Relaxed structures: MgAg

Biaxial strain was applied to MgAg in the (0001) plane. Positive strain is tensile. Indices refer to the conventional cell of the ordered crystal (R-3m). On the cubic axes of the simpler crystal in which Mg and Ag aren't told apart, (0001) is of the type {111}. The atoms and the rest of the lattice relaxed, so that the only stress is the imposed one.

MgAg (R-3m), -1.5% biaxial strain in the (0001) plane, relaxed in LDA (VASP):
{"group": "R-3m", "cell": {"a": 2.937, "c": 13.653}, "sites": [["Ag", "3a", 0, 0, 0], ["Mg", "3b", 0, 0, 0.5]]}

MgAg (R-3m), -3% biaxial strain in the (0001) plane, relaxed in LDA (VASP):
{"group": "R-3m", "cell": {"a": 2.892, "c": 13.795}, "sites": [["Ag", "3a", 0, 0, 0], ["Mg", "3b", 0, 0, 0.5]]}

MgAg (R-3m), -4.5% biaxial strain in the (0001) plane, relaxed in LDA (VASP):
{"group": "R-3m", "cell": {"a": 2.848, "c": 13.945}, "sites": [["Ag", "3a", 0, 0, 0], ["Mg", "3b", 0, 0, 0.5]]}

MgAg (R-3m), -4.5% biaxial strain in the (0001) plane, other dimensions held, relaxed in LDA (VASP):
{"group": "R-3m", "cell": {"a": 2.848, "c": 13.542}, "sites": [["Ag", "3a", 0, 0, 0], ["Mg", "3b", 0, 0, 0.5]]}
